Relaxed structures: Mo5As4

Films of Mo5As4 with (110) faces were cut to different thicknesses. Each has the bulk's composition, and bare surfaces. The in-plane lattice was held at the bulk's, and all atoms relaxed.

Mo5As4 (I4/m), relaxed in PBE (Quantum ESPRESSO):
{"group": "I4/m", "cell": {"a": 9.679, "c": 3.293}, "sites": [["As", "8h", 0.0573, 0.2859, 0], ["Mo", "2a", 0, 0, 0], ["Mo", "8h", 0.1208, 0.7991, 0.5]]}

The (110) surface of Mo5As4 (I4/m), 6.8 Å film, relaxed in PBE (Quantum ESPRESSO):
9
Lattice="7.0394 -0.0007 0 -0.7702 3.2022 0 0 0 17.6954" pbc="T T F"
As 1.085 1.955 6.433
Mo 5.836 3.097 6.82
As 4.34 1.044 7.215
Mo 2.15 0.517 8.36
Mo -0.385 1.601 8.848
Mo 4.119 2.684 9.336
As 1.929 2.158 10.481
Mo 0.433 0.104 10.875
As 5.185 1.247 11.262

The (110) surface of Mo5As4 (I4/m), 13.7 Å film, relaxed in PBE (Quantum ESPRESSO):
18
Lattice="7.0394 -0.0007 0 -0.7702 3.2022 0 0 0 24.5396" pbc="T T F"
As 1.059 1.948 6.411
Mo 5.806 3.09 6.881
As 4.324 1.04 7.147
Mo 2.173 0.523 8.333
Mo -0.322 1.616 8.82
Mo 4.133 2.688 9.324
As 1.914 2.154 10.404
Mo 0.523 0.126 11.115
As 5.146 1.238 11.139
As 1.509 0.363 13.401
Mo 6.131 1.475 13.425
As 3.97 2.649 14.135
Mo 1.751 2.115 15.215
Mo 6.206 3.186 15.72
Mo 4.481 1.078 16.206
As 2.33 0.56 17.393
Mo 0.078 1.712 17.659
As 4.825 2.854 18.128

The (110) surface of Mo5As4 (I4/m), 20.5 Å film, relaxed in PBE (Quantum ESPRESSO):
27
Lattice="7.0394 -0.0007 0 -0.7702 3.2022 0 0 0 31.3838" pbc="T T F"
As 1.05 1.946 6.414
Mo 5.79 3.086 6.885
As 4.316 1.038 7.148
Mo 2.167 0.521 8.327
Mo -0.323 1.616 8.819
Mo 4.137 2.689 9.342
As 1.91 2.153 10.399
Mo 0.524 0.126 11.099
As 5.149 1.238 11.154
As 1.526 0.367 13.358
Mo 6.123 1.473 13.477
As 3.98 2.651 14.115
Mo 1.761 2.117 15.163
Mo 0 0 15.692
Mo 4.508 1.084 16.221
As 2.289 0.55 17.268
Mo 0.146 1.729 17.907
As 4.743 2.834 18.026
As 1.12 1.963 20.23
Mo 5.745 3.075 20.285
As 4.359 1.048 20.985
Mo 2.132 0.513 22.042
Mo 6.592 1.586 22.565
Mo 4.102 2.68 23.057
As 1.954 2.164 24.235
Mo 0.479 0.115 24.499
As 5.219 1.255 24.97
